Relaxed structures: Ca3WO6

Biaxial strain was applied to Ca3WO6 in the (100) plane. Positive strain is tensile. The atoms and the rest of the lattice relaxed, so that the only stress is the imposed one.

Ca3WO6 (P21/c), relaxed in HSE06 (VASP):
{"group": "P2_1/c", "cell": {"a": 5.544, "b": 5.818, "c": 9.734, "beta": 124.51}, "sites": [["Ca", "2a", 0, 0, 0], ["Ca", "4e", 0.2267, 0.5567, 0.2429], ["O", "4e", 0.1682, 0.6756, 0.9504], ["O", "4e", 0.2608, 0.2265, 0.928], ["O", "4e", 0.3909, 0.5547, 0.7764], ["W", "2d", 0.5, 0, 0.5]]}

Ca3WO6 (P21/c), +0.5% biaxial strain in the (100) plane, relaxed in HSE06 (VASP):
{"group": "P2_1/c", "cell": {"a": 5.535, "b": 5.847, "c": 9.747, "beta": 124.39}, "sites": [["Ca", "2a", 0, 0, 0], ["Ca", "4e", 0.2596, 0.5571, 0.2431], ["O", "4e", 0.1634, 0.5548, 0.7771], ["O", "4e", 0.2673, 0.1756, 0.5498], ["O", "4e", 0.4047, 0.7275, 0.5723], ["W", "2d", 0.5, 0, 0.5]]}

Ca3WO6 (P21/c), +0.5% biaxial strain in the (100) plane, relaxed in PBEsol (VASP):
{"group": "P2_1/c", "cell": {"a": 5.502, "b": 5.835, "c": 9.695, "beta": 124.44}, "sites": [["Ca", "2a", 0, 0, 0], ["Ca", "4e", 0.26, 0.559, 0.2428], ["O", "4e", 0.1587, 0.556, 0.7752], ["O", "4e", 0.265, 0.176, 0.5509], ["O", "4e", 0.4056, 0.7251, 0.5738], ["W", "2d", 0.5, 0, 0.5]]}

Ca3WO6 (P21/c), +0.5% biaxial strain in the (100) plane, relaxed in r2SCAN (VASP):
{"group": "P2_1/c", "cell": {"a": 5.535, "b": 5.863, "c": 9.747, "beta": 124.47}, "sites": [["Ca", "2a", 0, 0, 0], ["Ca", "4e", 0.2609, 0.5595, 0.2437], ["O", "4e", 0.1608, 0.5544, 0.7759], ["O", "4e", 0.2667, 0.1757, 0.5508], ["O", "4e", 0.4045, 0.7259, 0.5723], ["W", "2d", 0.5, 0, 0.5]]}

Ca3WO6 (P21/c), +1% biaxial strain in the (100) plane, relaxed in HSE06 (VASP):
{"group": "P2_1/c", "cell": {"a": 5.527, "b": 5.877, "c": 9.728, "beta": 123.98}, "sites": [["Ca", "2a", 0, 0, 0], ["Ca", "4e", 0.2603, 0.5576, 0.2434], ["O", "4e", 0.1647, 0.5546, 0.7778], ["O", "4e", 0.2675, 0.1756, 0.5502], ["O", "4e", 0.4043, 0.7284, 0.5725], ["W", "2d", 0.5, 0, 0.5]]}

Ca3WO6 (P21/c), +1% biaxial strain in the (100) plane, relaxed in PBEsol (VASP):
{"group": "P2_1/c", "cell": {"a": 5.494, "b": 5.864, "c": 9.675, "beta": 124.02}, "sites": [["Ca", "2a", 0, 0, 0], ["Ca", "4e", 0.2606, 0.5595, 0.2432], ["O", "4e", 0.1602, 0.5557, 0.7758], ["O", "4e", 0.265, 0.1759, 0.5513], ["O", "4e", 0.4052, 0.7259, 0.5739], ["W", "2d", 0.5, 0, 0.5]]}

Ca3WO6 (P21/c), +1% biaxial strain in the (100) plane, relaxed in r2SCAN (VASP):
{"group": "P2_1/c", "cell": {"a": 5.526, "b": 5.892, "c": 9.726, "beta": 124.06}, "sites": [["Ca", "2a", 0, 0, 0], ["Ca", "4e", 0.2617, 0.56, 0.2441], ["O", "4e", 0.1622, 0.5542, 0.7765], ["O", "4e", 0.2668, 0.1756, 0.5512], ["O", "4e", 0.4041, 0.7268, 0.5724], ["W", "2d", 0.5, 0, 0.5]]}

Ca3WO6 (P21/c), +1.5% biaxial strain in the (100) plane, relaxed in HSE06 (VASP):
{"group": "P2_1/c", "cell": {"a": 5.52, "b": 5.906, "c": 9.71, "beta": 123.57}, "sites": [["Ca", "2a", 0, 0, 0], ["Ca", "4e", 0.261, 0.5582, 0.2437], ["O", "4e", 0.1661, 0.5542, 0.7785], ["O", "4e", 0.2677, 0.1755, 0.5507], ["O", "4e", 0.4038, 0.7293, 0.5726], ["W", "2d", 0.5, 0, 0.5]]}

Ca3WO6 (P21/c), +1.5% biaxial strain in the (100) plane, relaxed in PBEsol (VASP):
{"group": "P2_1/c", "cell": {"a": 5.485, "b": 5.893, "c": 9.656, "beta": 123.61}, "sites": [["Ca", "2a", 0, 0, 0], ["Ca", "4e", 0.2612, 0.56, 0.2435], ["O", "4e", 0.1617, 0.5555, 0.7765], ["O", "4e", 0.265, 0.1758, 0.5517], ["O", "4e", 0.4048, 0.7267, 0.574], ["W", "2d", 0.5, 0, 0.5]]}

Ca3WO6 (P21/c), +1.5% biaxial strain in the (100) plane, relaxed in r2SCAN (VASP):
{"group": "P2_1/c", "cell": {"a": 5.518, "b": 5.921, "c": 9.707, "beta": 123.64}, "sites": [["Ca", "2a", 0, 0, 0], ["Ca", "4e", 0.2625, 0.5606, 0.2446], ["O", "4e", 0.1636, 0.5538, 0.7772], ["O", "4e", 0.267, 0.1756, 0.5517], ["O", "4e", 0.4036, 0.7276, 0.5724], ["W", "2d", 0.5, 0, 0.5]]}

Ca3WO6 (P21/c), +1.5% biaxial strain in the (100) plane, other dimensions held, relaxed in HSE06 (VASP):
{"group": "P2_1/c", "cell": {"a": 5.571, "b": 5.906, "c": 9.785, "beta": 124.11}, "sites": [["Ca", "2a", 0, 0, 0], ["Ca", "4e", 0.2584, 0.5562, 0.2422], ["O", "4e", 0.1661, 0.5554, 0.7784], ["O", "4e", 0.2678, 0.1755, 0.549], ["O", "4e", 0.4045, 0.7302, 0.5729], ["W", "2d", 0.5, 0, 0.5]]}

Ca3WO6 (P21/c), +1.5% biaxial strain in the (100) plane, other dimensions held, relaxed in PBEsol (VASP):
{"group": "P2_1/c", "cell": {"a": 5.538, "b": 5.893, "c": 9.734, "beta": 124.17}, "sites": [["Ca", "2a", 0, 0, 0], ["Ca", "4e", 0.2587, 0.558, 0.2419], ["O", "4e", 0.1616, 0.5566, 0.7764], ["O", "4e", 0.2652, 0.1759, 0.55], ["O", "4e", 0.4054, 0.7277, 0.5744], ["W", "2d", 0.5, 0, 0.5]]}

Ca3WO6 (P21/c), +1.5% biaxial strain in the (100) plane, other dimensions held, relaxed in r2SCAN (VASP):
{"group": "P2_1/c", "cell": {"a": 5.572, "b": 5.921, "c": 9.787, "beta": 124.21}, "sites": [["Ca", "2a", 0, 0, 0], ["Ca", "4e", 0.2599, 0.5585, 0.243], ["O", "4e", 0.1636, 0.5548, 0.777], ["O", "4e", 0.2672, 0.1756, 0.55], ["O", "4e", 0.4041, 0.7284, 0.5726], ["W", "2d", 0.5, 0, 0.5]]}
